Relaxed structures: Rb2CdHgSb2

In Rb2CdHgSb2, every Rb atom was replaced by K or Cs. Each began in the structure of Rb2CdHgSb2, and the atoms and the lattice relaxed within its symmetry.

Rb2CdHgSb2 (P-6m2), relaxed in PBEsol (VASP):
{"group": "P-6m2", "cell": {"a": 4.816, "c": 10.865}, "sites": [["Cd", "1f", "2/3", "1/3", 0.5], ["Hg", "1c", "1/3", "2/3", 0], ["Rb", "2g", 0, 0, 0.2491], ["Sb", "1d", "1/3", "2/3", 0.5], ["Sb", "1e", "2/3", "1/3", 0]]}

Rb2CdHgSb2 (P-6m2), relaxed in mBEEF (VASP):
{"group": "P-6m2", "cell": {"a": 4.836, "c": 11.252}, "sites": [["Cd", "1f", "2/3", "1/3", 0.5], ["Hg", "1c", "1/3", "2/3", 0], ["Rb", "2g", 0, 0, 0.249], ["Sb", "1d", "1/3", "2/3", 0.5], ["Sb", "1e", "2/3", "1/3", 0]]}

Rb2CdHgSb2 (P-6m2), relaxed in SCAN (VASP):
{"group": "P-6m2", "cell": {"a": 4.809, "c": 10.993}, "sites": [["Cd", "1f", "2/3", "1/3", 0.5], ["Hg", "1c", "1/3", "2/3", 0], ["Rb", "2g", 0, 0, 0.2478], ["Sb", "1d", "1/3", "2/3", 0.5], ["Sb", "1e", "2/3", "1/3", 0]]}

K2CdHgSb2 (P-6m2), relaxed in PBEsol (VASP):
{"group": "P-6m2", "cell": {"a": 4.796, "c": 10.186}, "sites": [["Cd", "1f", "2/3", "1/3", 0.5], ["Hg", "1c", "1/3", "2/3", 0], ["K", "2g", 0, 0, 0.2492], ["Sb", "1d", "1/3", "2/3", 0.5], ["Sb", "1e", "2/3", "1/3", 0]]}

K2CdHgSb2 (P-6m2), relaxed in mBEEF (VASP):
{"group": "P-6m2", "cell": {"a": 4.806, "c": 10.535}, "sites": [["Cd", "1f", "2/3", "1/3", 0.5], ["Hg", "1c", "1/3", "2/3", 0], ["K", "2g", 0, 0, 0.2491], ["Sb", "1d", "1/3", "2/3", 0.5], ["Sb", "1e", "2/3", "1/3", 0]]}

K2CdHgSb2 (P-6m2), relaxed in SCAN (VASP):
{"group": "P-6m2", "cell": {"a": 4.784, "c": 10.28}, "sites": [["Cd", "1f", "2/3", "1/3", 0.5], ["Hg", "1c", "1/3", "2/3", 0], ["K", "2g", 0, 0, 0.2486], ["Sb", "1d", "1/3", "2/3", 0.5], ["Sb", "1e", "2/3", "1/3", 0]]}

Cs2CdHgSb2 (P-6m2), relaxed in PBEsol (VASP):
{"group": "P-6m2", "cell": {"a": 4.835, "c": 11.651}, "sites": [["Cd", "1f", "2/3", "1/3", 0.5], ["Cs", "2g", 0, 0, 0.249], ["Hg", "1c", "1/3", "2/3", 0], ["Sb", "1d", "1/3", "2/3", 0.5], ["Sb", "1e", "2/3", "1/3", 0]]}

Cs2CdHgSb2 (P-6m2), relaxed in mBEEF (VASP):
{"group": "P-6m2", "cell": {"a": 4.868, "c": 12.132}, "sites": [["Cd", "1f", "2/3", "1/3", 0.5], ["Cs", "2g", 0, 0, 0.249], ["Hg", "1c", "1/3", "2/3", 0], ["Sb", "1d", "1/3", "2/3", 0.5], ["Sb", "1e", "2/3", "1/3", 0]]}

Cs2CdHgSb2 (P-6m2), relaxed in SCAN (VASP):
{"group": "P-6m2", "cell": {"a": 4.831, "c": 11.893}, "sites": [["Cd", "1f", "2/3", "1/3", 0.5], ["Cs", "2g", 0, 0, 0.2478], ["Hg", "1c", "1/3", "2/3", 0], ["Sb", "1d", "1/3", "2/3", 0.5], ["Sb", "1e", "2/3", "1/3", 0]]}

Cs2CdHgSb2 (P-6m2), held on the lattice of Rb2CdHgSb2, relaxed in r2SCAN (VASP):
{"group": "P-6m2", "cell": {"a": 4.861, "c": 10.979}, "sites": [["Cd", "1f", "2/3", "1/3", 0.5], ["Cs", "2g", 0, 0, 0.2487], ["Hg", "1c", "1/3", "2/3", 0], ["Sb", "1d", "1/3", "2/3", 0.5], ["Sb", "1e", "2/3", "1/3", 0]]}

Cs2CdHgSb2 (P-6m2), held on the lattice of Rb2CdHgSb2, relaxed in PBEsol (VASP):
{"group": "P-6m2", "cell": {"a": 4.818, "c": 10.855}, "sites": [["Cd", "1f", "2/3", "1/3", 0.5], ["Cs", "2g", 0, 0, 0.249], ["Hg", "1c", "1/3", "2/3", 0], ["Sb", "1d", "1/3", "2/3", 0.5], ["Sb", "1e", "2/3", "1/3", 0]]}

Cs2CdHgSb2 (P-6m2), held on the lattice of Rb2CdHgSb2, relaxed in mBEEF (VASP):
{"group": "P-6m2", "cell": {"a": 4.837, "c": 11.245}, "sites": [["Cd", "1f", "2/3", "1/3", 0.5], ["Cs", "2g", 0, 0, 0.249], ["Hg", "1c", "1/3", "2/3", 0], ["Sb", "1d", "1/3", "2/3", 0.5], ["Sb", "1e", "2/3", "1/3", 0]]}

Cs2CdHgSb2 (P-6m2), held on the lattice of Rb2CdHgSb2, relaxed in SCAN (VASP):
{"group": "P-6m2", "cell": {"a": 4.81, "c": 10.982}, "sites": [["Cd", "1f", "2/3", "1/3", 0.5], ["Cs", "2g", 0, 0, 0.2488], ["Hg", "1c", "1/3", "2/3", 0], ["Sb", "1d", "1/3", "2/3", 0.5], ["Sb", "1e", "2/3", "1/3", 0]]}
